Trigonal Cs3ClI2 from first principles

The starting structure is a calculated one from the Open Quantum Materials Database.

How was it computed?
HSE06: hybrid DFT (VASP), gave the structure
r2SCAN: meta-GGA DFT (VASP), relaxed for itself
MACE-MPA-0: machine-learned potential, relaxed for itself
r2SCAN+D4: meta-GGA DFT (VASP), relaxed for itself

Computing times, on virtual CPUs of a shared Intel Xeon server
Method | k-points | One run
HSE06 (VASP) | 5×5×2 | 5.9 min on 12 CPUs
r2SCAN (VASP) | 6×6×2 | 2.3 min on 1 CPU
r2SCAN+D4 (VASP) | 6×6×2 | 4.6 min on 1 CPU
TM (VASP) | 6×6×2 | 5.6 min on 4 CPUs
r2SCANh (VASP) | 3×3×1 | 1.9 min on 1 CPU
MACE-MPA-0 | n/a | under 1 s on 1 CPU
One run is the wall time to compute the 6-atom cell from scratch, at fixed geometry with those k-points, plus any analysis of its bands, orbitals and charges, which differs between methods. Semilocal runs correct the energies, forces and stresses of HSE06 (VASP) for a coarse k-mesh, and a single run's time leaves them out.

Spin-orbit coupling is left out of the properties listed below, though the crystal holds I. The formation energy's elemental references include the I2 molecule.

Where are the atoms?
The crystal is trigonal (P-3m1). Its primitive cell in extended XYZ format, in Å:
6
Lattice="5.3178 0 0 -2.6589 4.6053 0 0 0 13.1713" pbc="T T T"
Cl 0 0 6.586
I 0 3.07 10.82
I 2.659 1.535 2.352
Cs 0 0 0
Cs 0 3.07 4.701
Cs 2.659 1.535 8.47

What is known of its stability?
At 0 K, PBEsol in the program Quantum ESPRESSO finds no imaginary vibration at the zone centre.

What does the calculation predict?
Property | HSE06 | r2SCAN | MACE-MPA-0 | r2SCAN+D4
Band gap (eV) | 4.90 | 4.47 | n/a | 4.51
Formation energy (eV/atom) | −1.851 | −1.997 | −1.803 | −2.036
Volume per atom (Å³) | 53.76 | 53.03 | 53.71 | 52.23
Bulk modulus (GPa) | n/a | n/a | 8 | n/a
Harmonic-mean electron mass (m_e) | n/a | 0.377 | n/a | 0.374
Harmonic-mean hole mass (m_e) | n/a | n/a | n/a | 1.83

In HSE06 the gap is direct; the valence edge is mainly I p; the conduction edge is mainly I s and Cs s.